Relaxed structures: MgSiN2

A uniaxial stress strained MgSiN2 along [100]. Positive strain is tensile. The atoms and the rest of the lattice relaxed, so that the only stress is the imposed one.

MgSiN2 (Pna21), +1% uniaxial strain along [100], relaxed in PBEsol (VASP):
{"group": "Pna2_1", "cell": {"a": 5.329, "b": 6.441, "c": 4.99}, "sites": [["Mg", "4a", 0.0859, 0.6224, 0.9878], ["N", "4a", 0.0493, 0.0961, 0.3478], ["N", "4a", 0.1108, 0.6553, 0.4105], ["Si", "4a", 0.0701, 0.1256, 0.9999]]}

MgSiN2 (Pna21), +2% uniaxial strain along [100], relaxed in PBEsol (VASP):
{"group": "Pna2_1", "cell": {"a": 5.382, "b": 6.414, "c": 4.985}, "sites": [["Mg", "4a", 0.0878, 0.6221, 0.9872], ["N", "4a", 0.05, 0.0965, 0.3482], ["N", "4a", 0.1128, 0.6552, 0.4109], ["Si", "4a", 0.0699, 0.1258, 0.9998]]}

MgSiN2 (Pna21), +3% uniaxial strain along [100], relaxed in PBEsol (VASP):
{"group": "Pna2_1", "cell": {"a": 5.435, "b": 6.389, "c": 4.979}, "sites": [["Mg", "4a", 0.0895, 0.6217, 0.9866], ["N", "4a", 0.0507, 0.0969, 0.3485], ["N", "4a", 0.1148, 0.6552, 0.4112], ["Si", "4a", 0.0696, 0.126, 0.9997]]}

MgSiN2 (Pna21), +3% uniaxial strain along [100], other dimensions held, relaxed in PBEsol (VASP):
{"group": "Pna2_1", "cell": {"a": 5.435, "b": 6.47, "c": 4.994}, "sites": [["Mg", "4a", 0.0886, 0.6222, 0.9859], ["N", "4a", 0.0495, 0.0958, 0.3484], ["N", "4a", 0.1141, 0.656, 0.412], ["Si", "4a", 0.0692, 0.1259, 0.9997]]}
